Relaxed structures: Fe2Ir4GaAl

In Fe2Ir4GaAl, every Fe atom was replaced by Mn, Co or Ni. Each began in the structure of Fe2Ir4GaAl, and the atoms and the lattice relaxed within its symmetry.

Fe2Ir4GaAl (P4/mmm), spin-polarized, relaxed in LDA (our DFT code) (doubtful):
{"group": "P4/mmm", "cell": {"a": 4.194, "c": 5.929}, "sites": [["Al", "1c", 0.5, 0.5, 0], ["Fe", "1a", 0, 0, 0], ["Fe", "1d", 0.5, 0.5, 0.5], ["Ga", "1b", 0, 0, 0.5], ["Ir", "4i", 0, 0.5, 0.2488]]}

Fe2Ir4GaAl (P4/mmm), spin-polarized, relaxed in r2SCAN-L (VASP):
{"group": "P4/mmm", "cell": {"a": 4.267, "c": 6.049}, "sites": [["Al", "1c", 0.5, 0.5, 0], ["Fe", "1a", 0, 0, 0], ["Fe", "1d", 0.5, 0.5, 0.5], ["Ga", "1b", 0, 0, 0.5], ["Ir", "4i", 0, 0.5, 0.2481]]}

Fe2Ir4GaAl (P4/mmm), spin-polarized, relaxed in r2SCAN+rVV10 (our DFT code) (doubtful):
{"group": "P4/mmm", "cell": {"a": 4.242, "c": 5.996}, "sites": [["Al", "1c", 0.5, 0.5, 0], ["Fe", "1a", 0, 0, 0], ["Fe", "1d", 0.5, 0.5, 0.5], ["Ga", "1b", 0, 0, 0.5], ["Ir", "4i", 0, 0.5, 0.2486]]}

Fe2Ir4GaAl (P4/mmm), spin-polarized, relaxed in HSE06 (our DFT code):
{"group": "P4/mmm", "cell": {"a": 4.207, "c": 6.172}, "sites": [["Al", "1c", 0.5, 0.5, 0], ["Fe", "1a", 0, 0, 0], ["Fe", "1d", 0.5, 0.5, 0.5], ["Ga", "1b", 0, 0, 0.5], ["Ir", "4i", 0, 0.5, 0.2479]]}

Mn2Ir4GaAl (P4/mmm), spin-polarized, relaxed in LDA (our DFT code) (doubtful):
{"group": "P4/mmm", "cell": {"a": 4.209, "c": 5.956}, "sites": [["Al", "1c", 0.5, 0.5, 0], ["Ga", "1b", 0, 0, 0.5], ["Ir", "4i", 0, 0.5, 0.2477], ["Mn", "1a", 0, 0, 0], ["Mn", "1d", 0.5, 0.5, 0.5]]}

Mn2Ir4GaAl (P4/mmm), spin-polarized, relaxed in r2SCAN+rVV10 (our DFT code) (doubtful):
{"group": "P4/mmm", "cell": {"a": 4.253, "c": 6.021}, "sites": [["Al", "1c", 0.5, 0.5, 0], ["Ga", "1b", 0, 0, 0.5], ["Ir", "4i", 0, 0.5, 0.2476], ["Mn", "1a", 0, 0, 0], ["Mn", "1d", 0.5, 0.5, 0.5]]}

Mn2Ir4GaAl (P4/mmm), spin-polarized, relaxed in HSE06 (our DFT code):
{"group": "P4/mmm", "cell": {"a": 4.278, "c": 6.059}, "sites": [["Al", "1c", 0.5, 0.5, 0], ["Ga", "1b", 0, 0, 0.5], ["Ir", "4i", 0, 0.5, 0.2477], ["Mn", "1a", 0, 0, 0], ["Mn", "1d", 0.5, 0.5, 0.5]]}

Co2Ir4GaAl (P4/mmm), spin-polarized, relaxed in LDA (our DFT code) (doubtful):
{"group": "P4/mmm", "cell": {"a": 4.166, "c": 5.893}, "sites": [["Al", "1c", 0.5, 0.5, 0], ["Co", "1a", 0, 0, 0], ["Co", "1d", 0.5, 0.5, 0.5], ["Ga", "1b", 0, 0, 0.5], ["Ir", "4i", 0, 0.5, 0.2489]]}

Co2Ir4GaAl (P4/mmm), spin-polarized, relaxed in r2SCAN+rVV10 (our DFT code) (doubtful):
{"group": "P4/mmm", "cell": {"a": 4.218, "c": 5.931}, "sites": [["Al", "1c", 0.5, 0.5, 0], ["Co", "1a", 0, 0, 0], ["Co", "1d", 0.5, 0.5, 0.5], ["Ga", "1b", 0, 0, 0.5], ["Ir", "4i", 0, 0.5, 0.2476]]}

Co2Ir4GaAl (P4/mmm), spin-polarized, relaxed in HSE06 (our DFT code):
{"group": "P4/mmm", "cell": {"a": 4.228, "c": 5.98}, "sites": [["Al", "1c", 0.5, 0.5, 0], ["Co", "1a", 0, 0, 0], ["Co", "1d", 0.5, 0.5, 0.5], ["Ga", "1b", 0, 0, 0.5], ["Ir", "4i", 0, 0.5, 0.2483]]}

Ni2Ir4GaAl (P4/mmm), spin-polarized, relaxed in LDA (our DFT code) (doubtful):
{"group": "P4/mmm", "cell": {"a": 4.149, "c": 5.873}, "sites": [["Al", "1c", 0.5, 0.5, 0], ["Ga", "1b", 0, 0, 0.5], ["Ir", "4i", 0, 0.5, 0.2485], ["Ni", "1a", 0, 0, 0], ["Ni", "1d", 0.5, 0.5, 0.5]]}

Ni2Ir4GaAl (P4/mmm), spin-polarized, relaxed in r2SCAN-L (VASP) (doubtful):
{"group": "P4/mmm", "cell": {"a": 4.228, "c": 5.979}, "sites": [["Al", "1c", 0.5, 0.5, 0], ["Ga", "1b", 0, 0, 0.5], ["Ir", "4i", 0, 0.5, 0.248], ["Ni", "1a", 0, 0, 0], ["Ni", "1d", 0.5, 0.5, 0.5]]}

Ni2Ir4GaAl (P4/mmm), spin-polarized, relaxed in r2SCAN+rVV10 (our DFT code) (doubtful):
{"group": "P4/mmm", "cell": {"a": 4.191, "c": 5.933}, "sites": [["Al", "1c", 0.5, 0.5, 0], ["Ga", "1b", 0, 0, 0.5], ["Ir", "4i", 0, 0.5, 0.2485], ["Ni", "1a", 0, 0, 0], ["Ni", "1d", 0.5, 0.5, 0.5]]}

Ni2Ir4GaAl (P4/mmm), spin-polarized, relaxed in HSE06 (our DFT code) (doubtful):
{"group": "P4/mmm", "cell": {"a": 4.218, "c": 5.923}, "sites": [["Al", "1c", 0.5, 0.5, 0], ["Ga", "1b", 0, 0, 0.5], ["Ir", "4i", 0, 0.5, 0.2488], ["Ni", "1a", 0, 0, 0], ["Ni", "1d", 0.5, 0.5, 0.5]]}
